Relaxed structures: LaCoO3

In LaCoO3 at 3 GPa, every Co atom was replaced by Ti, Fe or Ni. Each began in the structure of LaCoO3, and the atoms and the lattice relaxed at 3 GPa within its symmetry.

LaTiO3 (Pm-3m), at 3 GPa, relaxed in PBEsol (Quantum ESPRESSO):
{"group": "Pm-3m", "cell": {"a": 3.889}, "sites": [["La", "1b", 0.5, 0.5, 0.5], ["O", "3d", 0, 0, 0.5], ["Ti", "1a", 0, 0, 0]]}

LaNiO3 (Pm-3m), at 3 GPa, relaxed in PBEsol (Quantum ESPRESSO):
{"group": "Pm-3m", "cell": {"a": 3.767}, "sites": [["La", "1b", 0.5, 0.5, 0.5], ["Ni", "1a", 0, 0, 0], ["O", "3d", 0, 0, 0.5]]}
